Relaxed structures: MnRh2Sn

Films of MnRh2Sn with (110) faces were cut to different thicknesses. Each has the bulk's composition, and bare surfaces. The in-plane lattice was held at the bulk's, and all atoms relaxed.

MnRh2Sn (Fm-3m), spin-polarized, relaxed in PBEsol (GPAW):
{"group": "Fm-3m", "cell": {"a": 6.219}, "sites": [["Mn", "4a", 0, 0, 0], ["Rh", "8c", 0.25, 0.25, 0.25], ["Sn", "4b", 0, 0, 0.5]]}

The (110) surface of MnRh2Sn (Fm-3m), 4.4 Å film, spin-polarized, relaxed in PBEsol (GPAW):
8
Lattice="4.3972 0 0 0 6.2186 0 0 0 15.194" pbc="T T F"
Sn 2.199 0 6.302
Mn 2.199 3.109 6.511
Rh 0 1.564 6.66
Rh 0 4.654 6.66
Rh 2.199 1.545 8.534
Rh 2.199 4.674 8.534
Mn 0 0 8.683
Sn 0 3.109 8.892

The (110) surface of MnRh2Sn (Fm-3m), 6.6 Å film, spin-polarized, relaxed in PBEsol (GPAW):
12
Lattice="4.3972 0 0 0 6.2186 0 0 0 17.3879" pbc="T T F"
Sn 2.199 0 6.335
Mn 2.199 3.109 6.526
Rh 0 1.496 6.644
Rh 0 4.723 6.644
Mn 0 0 8.694
Rh 2.199 1.51 8.694
Sn 0 3.109 8.694
Rh 2.199 4.708 8.694
Rh 0 1.496 10.744
Rh 0 4.723 10.744
Mn 2.199 3.109 10.862
Sn 2.199 0 11.053

The (110) surface of MnRh2Sn (Fm-3m), 8.8 Å film, spin-polarized, relaxed in PBEsol (GPAW):
16
Lattice="4.3972 0 0 0 6.2186 0 0 0 19.5819" pbc="T T F"
Sn 2.199 0 6.311
Mn 2.199 3.109 6.482
Rh 0 1.507 6.65
Rh 0 4.712 6.65
Mn 0 0 8.706
Rh 2.199 1.539 8.675
Sn 0 3.109 8.723
Rh 2.199 4.68 8.675
Sn 2.199 0 10.859
Rh 0 1.57 10.906
Mn 2.199 3.109 10.876
Rh 0 4.648 10.906
Rh 2.199 1.603 12.932
Rh 2.199 4.616 12.932
Mn 0 0 13.1
Sn 0 3.109 13.271
